Monoclinic BaSb2Co2O7 from first principles

The starting structure is that of BaSb2Al2O7 (R32), with Al replaced by Co.

Method
VASP relaxed the atoms and the lattice in PBE+U, with PBE PAW potentials (O, Co, Sb, Ba_sv_GW), a 520 eV cutoff, Gaussian smearing of 0.05 eV, U = 3.32 eV on Co d and 4×4×3 k-points along the computed cell's own vectors. r2SCAN was run once at that geometry, with no U, from the same starting spins. The spins are collinear and spin–orbit coupling is left out, so no moment has an orbital part. An atom's moment is the part within a sphere round it, so the atoms' moments needn't add up to the cell's. In a test, such moments on V to Ni lay typically 0.2 to 0.4 μB from measured ordered moments. In a test, a search of spin orders like the one below ended with antiparallel spins for three in four known antiferromagnets, and with parallel ones for seven in eight ferromagnets.

Computing times, on virtual CPUs of a shared server
Method | k-points | Work | Runs | Total CPU time
PBE+U (VASP) | 4×4×3 | 1 cell of 24 atoms, relaxed | 41 | 53 h
r2SCAN (VASP) | 4×4×3 | 1 cell of 24 atoms, fixed geometry | 1 | 1.8 h
A total includes any relaxation, mostly from another method's geometry, and further runs for band edges, spin states, other properties or references, whose cells and meshes can differ.

The PBE+U formation energy is against the pure elements, each relaxed by the same method but with no U on Co. It includes the fitted corrections of Wang et al. (2021) that the Materials Project uses: −0.687 eV for each O and −1.638 eV for each Co. In a test on known compounds, such values lay typically 0.05 eV per atom from measured enthalpies, and over 0.18 in one case of ten. It doesn't show whether the crystal is stable against other compounds.

Structure
The crystal is monoclinic (C2). Its 24-atom cell in POSCAR format:
BaSb2Co2O7
1.0
5.5267 0 0
-2.7634 -1.692 -8.2236
0 9.8055 0.0679
O Co Sb Ba
14 4 4 2
Direct
0.3381 0.2921 0.9043
0.7469 0.2972 0.7196
0.3324 0.2921 0.5159
0.9497 0.7028 0.7804
0.546 0.7079 0.5957
0.0655 0 0
0.5403 0.7079 0.9841
0.8381 0.2921 0.4043
0.2469 0.2972 0.2196
0.8324 0.2921 0.0159
0.4497 0.7028 0.2804
0.046 0.7079 0.0957
0.5655 0 0.5
0.0403 0.7079 0.4841
0.604 0.2135 0.5346
0.8906 0.7865 0.9654
0.104 0.2135 0.0346
0.3906 0.7865 0.4654
0.9107 0.8335 0.6436
0.5772 0.1665 0.8564
0.4107 0.8335 0.1436
0.0772 0.1665 0.3564
0.2486 0.5 0.75
0.7486 0.5 0.25

Spin moments in μB, in the same order of atoms:
PBE+U: −0.14 0.14 0.15 0.14 −0.14 0.00 0.15 0.14 −0.14 −0.15 −0.14 0.14 0.00 −0.15 2.93 2.93 −2.93 −2.93 −0.01 −0.01 0.01 0.01 0.00 0.00
r2SCAN: 0.15 −0.16 −0.17 −0.16 0.15 0.00 −0.17 −0.15 0.16 0.17 0.16 −0.15 0.00 0.17 −2.85 −2.85 2.85 2.85 0.01 0.01 −0.01 −0.01 0.00 0.00

Results
Net spin moment of the 24-atom cell: PBE+U gives 0.00 μB, r2SCAN gives 0.01 μB
Formation energy: PBE+U gives −1.837 eV/atom
Volume: PBE+U gives 18.54 Å³ per atom

In PBE+U the state given has antiparallel spins that cancel, and a gap at the computed k-points. Its spins started with sizes of 4 μB on Co. The cell was doubled to hold this order. The crystal was first relaxed from a start with parallel spins, and two other patterns of signs were then tried at that geometry. The lower lay 189 meV per atom of Co below the first state, so it was relaxed in its turn and is the one given. The first had parallel spins, with a net moment of 16.00 μB for this cell. An order that wasn't tried may lie lower. The relaxation kept the symmetry of the atoms and their starting spins. Any distortions of under 0.02 Å were then averaged out. The crystal started in the space group R32 and ended in C2. That change may belong to this one state at 0 K, and need not be seen in a sample.